Relaxed structures: Mn4AuC2As

In Mn4AuC2As, every Au atom was replaced by Ni, Cu or Ag. Each began in the structure of Mn4AuC2As, and the atoms and the lattice relaxed within its symmetry.

Mn4AuC2As (P-6m2), spin-polarized, relaxed in PBEsol (our DFT code):
{"group": "P-6m2", "cell": {"a": 2.957, "c": 11.817}, "sites": [["As", "1b", 0, 0, 0.5], ["Au", "1e", "2/3", "1/3", 0], ["C", "2h", "1/3", "2/3", 0.2613], ["Mn", "2g", 0, 0, 0.1826], ["Mn", "2i", "2/3", "1/3", 0.3488]]}

Mn4AuC2As (P-6m2), spin-polarized, relaxed in vdW-DF-cx (VASP):
{"group": "P-6m2", "cell": {"a": 2.976, "c": 11.844}, "sites": [["As", "1b", 0, 0, 0.5], ["Au", "1e", "2/3", "1/3", 0], ["C", "2h", "1/3", "2/3", 0.2607], ["Mn", "2g", 0, 0, 0.1813], ["Mn", "2i", "2/3", "1/3", 0.3485]]}

Mn4AuC2As (P-6m2), spin-polarized, relaxed in BEEF-vdW (VASP):
{"group": "P-6m2", "cell": {"a": 3.009, "c": 12.081}, "sites": [["As", "1b", 0, 0, 0.5], ["Au", "1e", "2/3", "1/3", 0], ["C", "2h", "1/3", "2/3", 0.2622], ["Mn", "2g", 0, 0, 0.1844], ["Mn", "2i", "2/3", "1/3", 0.3495]]}

Mn4AuC2As (P-6m2), spin-polarized, relaxed in r2SCAN+rVV10 (our DFT code):
{"group": "P-6m2", "cell": {"a": 2.979, "c": 12.133}, "sites": [["As", "1b", 0, 0, 0.5], ["Au", "1e", "2/3", "1/3", 0], ["C", "2h", "1/3", "2/3", 0.261], ["Mn", "2g", 0, 0, 0.1786], ["Mn", "2i", "2/3", "1/3", 0.3497]]}

Mn4AuC2As (P-6m2), spin-polarized, relaxed in HSE06 (our DFT code) (doubtful):
{"group": "P-6m2", "cell": {"a": 3.098, "c": 12.771}, "sites": [["As", "1b", 0, 0, 0.5], ["Au", "1e", "2/3", "1/3", 0], ["C", "2h", "1/3", "2/3", 0.2602], ["Mn", "2g", 0, 0, 0.1682], ["Mn", "2i", "2/3", "1/3", 0.3459]]}

Mn4AuC2As (P-6m2), spin-polarized, relaxed in HISS (our DFT code) (doubtful):
{"group": "P-6m2", "cell": {"a": 3.082, "c": 13.411}, "sites": [["As", "1b", 0, 0, 0.5], ["Au", "1e", "2/3", "1/3", 0], ["C", "2h", "1/3", "2/3", 0.2563], ["Mn", "2g", 0, 0, 0.1629], ["Mn", "2i", "2/3", "1/3", 0.3387]]}

Mn4NiC2As (P-6m2), spin-polarized, relaxed in BEEF-vdW (VASP):
{"group": "P-6m2", "cell": {"a": 2.948, "c": 11.721}, "sites": [["As", "1b", 0, 0, 0.5], ["C", "2h", "1/3", "2/3", 0.2509], ["Mn", "2g", 0, 0, 0.1661], ["Mn", "2i", "2/3", "1/3", 0.3429], ["Ni", "1e", "2/3", "1/3", 0]]}

Mn4NiC2As (P-6m2), spin-polarized, relaxed in r2SCAN+rVV10 (our DFT code):
{"group": "P-6m2", "cell": {"a": 2.914, "c": 11.915}, "sites": [["As", "1b", 0, 0, 0.5], ["C", "2h", "1/3", "2/3", 0.2499], ["Mn", "2g", 0, 0, 0.1596], ["Mn", "2i", "2/3", "1/3", 0.3426], ["Ni", "1e", "2/3", "1/3", 0]]}

Mn4NiC2As (P-6m2), spin-polarized, relaxed in HSE06 (our DFT code) (doubtful):
{"group": "P-6m2", "cell": {"a": 2.99, "c": 12.528}, "sites": [["As", "1b", 0, 0, 0.5], ["C", "2h", "1/3", "2/3", 0.2443], ["Mn", "2g", 0, 0, 0.1496], ["Mn", "2i", "2/3", "1/3", 0.3322], ["Ni", "1e", "2/3", "1/3", 0]]}

Mn4NiC2As (P-6m2), spin-polarized, relaxed in HISS (our DFT code) (doubtful):
{"group": "P-6m2", "cell": {"a": 3.05, "c": 13.124}, "sites": [["As", "1b", 0, 0, 0.5], ["C", "2h", "1/3", "2/3", 0.251], ["Mn", "2g", 0, 0, 0.1576], ["Mn", "2i", "2/3", "1/3", 0.3355], ["Ni", "1e", "2/3", "1/3", 0]]}

Mn4CuC2As (P-6m2), spin-polarized, relaxed in PBEsol (our DFT code):
{"group": "P-6m2", "cell": {"a": 2.919, "c": 11.536}, "sites": [["As", "1b", 0, 0, 0.5], ["C", "2h", "1/3", "2/3", 0.2524], ["Cu", "1e", "2/3", "1/3", 0], ["Mn", "2g", 0, 0, 0.1702], ["Mn", "2i", "2/3", "1/3", 0.3434]]}

Mn4CuC2As (P-6m2), spin-polarized, relaxed in BEEF-vdW (VASP):
{"group": "P-6m2", "cell": {"a": 2.97, "c": 11.799}, "sites": [["As", "1b", 0, 0, 0.5], ["C", "2h", "1/3", "2/3", 0.2537], ["Cu", "1e", "2/3", "1/3", 0], ["Mn", "2g", 0, 0, 0.1723], ["Mn", "2i", "2/3", "1/3", 0.3443]]}

Mn4CuC2As (P-6m2), spin-polarized, relaxed in r2SCAN+rVV10 (our DFT code):
{"group": "P-6m2", "cell": {"a": 2.935, "c": 11.925}, "sites": [["As", "1b", 0, 0, 0.5], ["C", "2h", "1/3", "2/3", 0.2525], ["Cu", "1e", "2/3", "1/3", 0], ["Mn", "2g", 0, 0, 0.1664], ["Mn", "2i", "2/3", "1/3", 0.3447]]}

Mn4CuC2As (P-6m2), spin-polarized, relaxed in HSE06 (our DFT code) (doubtful):
{"group": "P-6m2", "cell": {"a": 3.012, "c": 12.669}, "sites": [["As", "1b", 0, 0, 0.5], ["C", "2h", "1/3", "2/3", 0.2505], ["Cu", "1e", "2/3", "1/3", 0], ["Mn", "2g", 0, 0, 0.1593], ["Mn", "2i", "2/3", "1/3", 0.3375]]}

Mn4CuC2As (P-6m2), spin-polarized, relaxed in HISS (our DFT code) (doubtful):
{"group": "P-6m2", "cell": {"a": 3.051, "c": 13.223}, "sites": [["As", "1b", 0, 0, 0.5], ["C", "2h", "1/3", "2/3", 0.2514], ["Cu", "1e", "2/3", "1/3", 0], ["Mn", "2g", 0, 0, 0.1566], ["Mn", "2i", "2/3", "1/3", 0.3355]]}

Mn4AgC2As (P-6m2), spin-polarized, relaxed in PBEsol (our DFT code):
{"group": "P-6m2", "cell": {"a": 2.947, "c": 11.941}, "sites": [["Ag", "1e", "2/3", "1/3", 0], ["As", "1b", 0, 0, 0.5], ["C", "2h", "1/3", "2/3", 0.2625], ["Mn", "2g", 0, 0, 0.1857], ["Mn", "2i", "2/3", "1/3", 0.3502]]}

Mn4AgC2As (P-6m2), spin-polarized, relaxed in vdW-DF-cx (VASP):
{"group": "P-6m2", "cell": {"a": 2.966, "c": 11.965}, "sites": [["Ag", "1e", "2/3", "1/3", 0], ["As", "1b", 0, 0, 0.5], ["C", "2h", "1/3", "2/3", 0.2618], ["Mn", "2g", 0, 0, 0.1843], ["Mn", "2i", "2/3", "1/3", 0.3498]]}

Mn4AgC2As (P-6m2), spin-polarized, relaxed in BEEF-vdW (VASP):
{"group": "P-6m2", "cell": {"a": 3.002, "c": 12.229}, "sites": [["Ag", "1e", "2/3", "1/3", 0], ["As", "1b", 0, 0, 0.5], ["C", "2h", "1/3", "2/3", 0.2642], ["Mn", "2g", 0, 0, 0.1885], ["Mn", "2i", "2/3", "1/3", 0.3514]]}

Mn4AgC2As (P-6m2), spin-polarized, relaxed in r2SCAN+rVV10 (our DFT code):
{"group": "P-6m2", "cell": {"a": 2.968, "c": 12.263}, "sites": [["Ag", "1e", "2/3", "1/3", 0], ["As", "1b", 0, 0, 0.5], ["C", "2h", "1/3", "2/3", 0.2629], ["Mn", "2g", 0, 0, 0.1827], ["Mn", "2i", "2/3", "1/3", 0.3512]]}

Mn4AgC2As (P-6m2), spin-polarized, relaxed in HSE06 (our DFT code) (doubtful):
{"group": "P-6m2", "cell": {"a": 3.078, "c": 13.071}, "sites": [["Ag", "1e", "2/3", "1/3", 0], ["As", "1b", 0, 0, 0.5], ["C", "2h", "1/3", "2/3", 0.2612], ["Mn", "2g", 0, 0, 0.1725], ["Mn", "2i", "2/3", "1/3", 0.3455]]}

Mn4AgC2As (P-6m2), spin-polarized, relaxed in HISS (our DFT code) (doubtful):
{"group": "P-6m2", "cell": {"a": 3.097, "c": 13.809}, "sites": [["Ag", "1e", "2/3", "1/3", 0], ["As", "1b", 0, 0, 0.5], ["C", "2h", "1/3", "2/3", 0.2602], ["Mn", "2g", 0, 0, 0.1708], ["Mn", "2i", "2/3", "1/3", 0.3427]]}

Mn4CuC2As (P-6m2), held on the lattice of Mn4AuC2As, spin-polarized, relaxed in r2SCAN (our DFT code):
{"group": "P-6m2", "cell": {"a": 2.99, "c": 12.195}, "sites": [["As", "1b", 0, 0, 0.5], ["C", "2h", "1/3", "2/3", 0.2524], ["Cu", "1e", "2/3", "1/3", 0], ["Mn", "2g", 0, 0, 0.168], ["Mn", "2i", "2/3", "1/3", 0.3425]]}

Mn4CuC2As (P-6m2), held on the lattice of Mn4AuC2As, spin-polarized, relaxed in PBEsol (our DFT code):
{"group": "P-6m2", "cell": {"a": 2.957, "c": 11.817}, "sites": [["As", "1b", 0, 0, 0.5], ["C", "2h", "1/3", "2/3", 0.2543], ["Cu", "1e", "2/3", "1/3", 0], ["Mn", "2g", 0, 0, 0.1738], ["Mn", "2i", "2/3", "1/3", 0.3432]]}

Mn4CuC2As (P-6m2), held on the lattice of Mn4AuC2As, spin-polarized, relaxed in BEEF-vdW (VASP):
{"group": "P-6m2", "cell": {"a": 3.008, "c": 12.088}, "sites": [["As", "1b", 0, 0, 0.5], ["C", "2h", "1/3", "2/3", 0.2556], ["Cu", "1e", "2/3", "1/3", 0], ["Mn", "2g", 0, 0, 0.1758], ["Mn", "2i", "2/3", "1/3", 0.3437]]}

Mn4CuC2As (P-6m2), held on the lattice of Mn4AuC2As, spin-polarized, relaxed in r2SCAN+rVV10 (our DFT code):
{"group": "P-6m2", "cell": {"a": 2.979, "c": 12.133}, "sites": [["As", "1b", 0, 0, 0.5], ["C", "2h", "1/3", "2/3", 0.2525], ["Cu", "1e", "2/3", "1/3", 0], ["Mn", "2g", 0, 0, 0.1676], ["Mn", "2i", "2/3", "1/3", 0.3431]]}

Mn4CuC2As (P-6m2), held on the lattice of Mn4AuC2As, spin-polarized, relaxed in HSE06 (our DFT code) (doubtful):
{"group": "P-6m2", "cell": {"a": 3.076, "c": 13.048}, "sites": [["As", "1b", 0, 0, 0.5], ["C", "2h", "1/3", "2/3", 0.2514], ["Cu", "1e", "2/3", "1/3", 0], ["Mn", "2g", 0, 0, 0.1585], ["Mn", "2i", "2/3", "1/3", 0.3359]]}

Mn4CuC2As (P-6m2), held on the lattice of Mn4AuC2As, spin-polarized, relaxed in HISS (our DFT code) (doubtful):
{"group": "P-6m2", "cell": {"a": 3.084, "c": 13.429}, "sites": [["As", "1b", 0, 0, 0.5], ["C", "2h", "1/3", "2/3", 0.2523], ["Cu", "1e", "2/3", "1/3", 0], ["Mn", "2g", 0, 0, 0.1582], ["Mn", "2i", "2/3", "1/3", 0.3355]]}
